Relaxed structures: NpAsTe

A uniaxial stress strained NpAsTe along [001]. Positive strain is tensile. Indices refer to the conventional cell of the ordered crystal (P4/nmm). The atoms and the rest of the lattice relaxed, so that the only stress is the imposed one.

NpAsTe (P4/nmm), spin-polarized, relaxed in BEEF-vdW (VASP):
{"group": "P4/nmm", "origin": 2, "cell": {"a": 4.169, "c": 9.022}, "sites": [["As", "2a", 0.25, 0.75, 0], ["Np", "2c", 0.25, 0.25, 0.7499], ["Te", "2c", 0.25, 0.25, 0.3706]]}

NpAsTe (P4/nmm), +1% uniaxial strain along [001], spin-polarized, relaxed in PBEsol (our DFT code):
{"group": "P4/nmm", "origin": 2, "cell": {"a": 4.043, "c": 8.781}, "sites": [["As", "2a", 0.25, 0.75, 0], ["Np", "2c", 0.25, 0.25, 0.7504], ["Te", "2c", 0.25, 0.25, 0.3718]]}

NpAsTe (P4/nmm), +1% uniaxial strain along [001], spin-polarized, relaxed in BEEF-vdW (VASP):
{"group": "P4/nmm", "origin": 2, "cell": {"a": 4.157, "c": 9.114}, "sites": [["As", "2a", 0.25, 0.75, 0], ["Np", "2c", 0.25, 0.25, 0.7511], ["Te", "2c", 0.25, 0.25, 0.3708]]}

NpAsTe (P4/nmm), +1% uniaxial strain along [001], spin-polarized, relaxed in r2SCAN (VASP):
{"group": "P4/nmm", "origin": 2, "cell": {"a": 4.151, "c": 8.99}, "sites": [["As", "2a", 0.25, 0.75, 0], ["Np", "2c", 0.25, 0.25, 0.7518], ["Te", "2c", 0.25, 0.25, 0.3708]]}

NpAsTe (P4/nmm), +2% uniaxial strain along [001], spin-polarized, relaxed in PBEsol (our DFT code):
{"group": "P4/nmm", "origin": 2, "cell": {"a": 4.031, "c": 8.868}, "sites": [["As", "2a", 0.25, 0.75, 0], ["Np", "2c", 0.25, 0.25, 0.7514], ["Te", "2c", 0.25, 0.25, 0.3726]]}

NpAsTe (P4/nmm), +2% uniaxial strain along [001], spin-polarized, relaxed in BEEF-vdW (VASP):
{"group": "P4/nmm", "origin": 2, "cell": {"a": 4.145, "c": 9.204}, "sites": [["As", "2a", 0.25, 0.75, 0], ["Np", "2c", 0.25, 0.25, 0.7523], ["Te", "2c", 0.25, 0.25, 0.3707]]}

NpAsTe (P4/nmm), +2% uniaxial strain along [001], spin-polarized, relaxed in r2SCAN (VASP):
{"group": "P4/nmm", "origin": 2, "cell": {"a": 4.139, "c": 9.079}, "sites": [["As", "2a", 0.25, 0.75, 0], ["Np", "2c", 0.25, 0.25, 0.7528], ["Te", "2c", 0.25, 0.25, 0.3706]]}

NpAsTe (P4/nmm), +3% uniaxial strain along [001], spin-polarized, relaxed in PBEsol (our DFT code):
{"group": "P4/nmm", "origin": 2, "cell": {"a": 4.019, "c": 8.955}, "sites": [["As", "2a", 0.25, 0.75, 0], ["Np", "2c", 0.25, 0.25, 0.7525], ["Te", "2c", 0.25, 0.25, 0.3732]]}

NpAsTe (P4/nmm), +3% uniaxial strain along [001], spin-polarized, relaxed in BEEF-vdW (VASP):
{"group": "P4/nmm", "origin": 2, "cell": {"a": 4.134, "c": 9.294}, "sites": [["As", "2a", 0.25, 0.75, 0], ["Np", "2c", 0.25, 0.25, 0.7535], ["Te", "2c", 0.25, 0.25, 0.3705]]}

NpAsTe (P4/nmm), +3% uniaxial strain along [001], spin-polarized, relaxed in r2SCAN (VASP):
{"group": "P4/nmm", "origin": 2, "cell": {"a": 4.128, "c": 9.168}, "sites": [["As", "2a", 0.25, 0.75, 0], ["Np", "2c", 0.25, 0.25, 0.754], ["Te", "2c", 0.25, 0.25, 0.37]]}

NpAsTe (P4/nmm), +3% uniaxial strain along [001], other dimensions held, spin-polarized, relaxed in PBEsol (our DFT code):
{"group": "P4/nmm", "origin": 2, "cell": {"a": 4.055, "c": 8.955}, "sites": [["As", "2a", 0.25, 0.75, 0], ["Np", "2c", 0.25, 0.25, 0.7523], ["Te", "2c", 0.25, 0.25, 0.3714]]}

NpAsTe (P4/nmm), +3% uniaxial strain along [001], other dimensions held, spin-polarized, relaxed in BEEF-vdW (VASP):
{"group": "P4/nmm", "origin": 2, "cell": {"a": 4.169, "c": 9.294}, "sites": [["As", "2a", 0.25, 0.75, 0], ["Np", "2c", 0.25, 0.25, 0.7533], ["Te", "2c", 0.25, 0.25, 0.3691]]}

NpAsTe (P4/nmm), +3% uniaxial strain along [001], other dimensions held, spin-polarized, relaxed in r2SCAN (VASP):
{"group": "P4/nmm", "origin": 2, "cell": {"a": 4.162, "c": 9.168}, "sites": [["As", "2a", 0.25, 0.75, 0], ["Np", "2c", 0.25, 0.25, 0.7538], ["Te", "2c", 0.25, 0.25, 0.3691]]}
